PbBi2SnO6 (R32)

PbBi2SnO6 was derived from BaAl2HfO6 (R32; itself made from LaAlO3 by substitution) by replacing Hf by Sn, then replacing Ba by Pb, then replacing Al by Bi.

We optimised the atoms and lattice with plane-wave PBEsol in VASP, keeping the symmetry. We then ran r2SCAN (VASP) on the result. For comparison we relaxed it with the machine-learned potential MACE-MPA-0.

Computing times, on virtual CPUs of a shared server
Method | k-points | One run
PBEsol (VASP) | 5×5×5 | 3.4 min on 1 CPU
r2SCAN (VASP) | 5×5×5 | 4.9 min on 1 CPU
MACE-MPA-0 | n/a | under 1 s on 1 CPU
One run is the wall time to compute the 10-atom cell from scratch, at fixed geometry with those k-points, plus any analysis of its bands, orbitals and charges, which differs between methods.

A machine-learned potential finds that this structure, once disturbed, distorts and gains at least 162 meV per atom. Spin-orbit coupling is left out of the properties listed below, though the crystal holds Bi and Pb.

The crystal is trigonal (R32). Its primitive cell in JSON:
{"lattice_angstrom": [[3.0438, 1.7574, 5.1667], [-3.0438, 1.7574, 5.1667], [0.0, -3.5147, 5.1667]], "species": ["O", "O", "O", "O", "O", "O", "Bi", "Bi", "Pb", "Sn"], "fractional": [[0.608, 0.0, 0.392], [0.0, 0.392, 0.608], [0.392, 0.608, 0.0], [0.8192, 0.5, 0.1808], [0.1808, 0.8192, 0.5], [0.5, 0.1808, 0.8192], [0.7451, 0.7451, 0.7451], [0.2549, 0.2549, 0.2549], [0.0, 0.0, 0.0], [0.5, 0.5, 0.5]]}

Band gap (eV): PBEsol gives 0.78, r2SCAN gives 1.09
Formation energy (eV/atom): PBEsol gives −1.145, MACE-MPA-0 gives −1.258
Volume per atom (Å³): PBEsol gives 16.58, MACE-MPA-0 gives 17.54
Harmonic-mean electron mass (m_e): PBEsol gives 1.367, r2SCAN gives 2.071

In PBEsol the gap is direct; the valence edge is mainly O p and Bi s; the conduction edge is mainly O p and Sn s.

At 0 K, MACE-MPA-0 finds it unstable, with imaginary vibration at the zone centre (down to 116i cm⁻¹).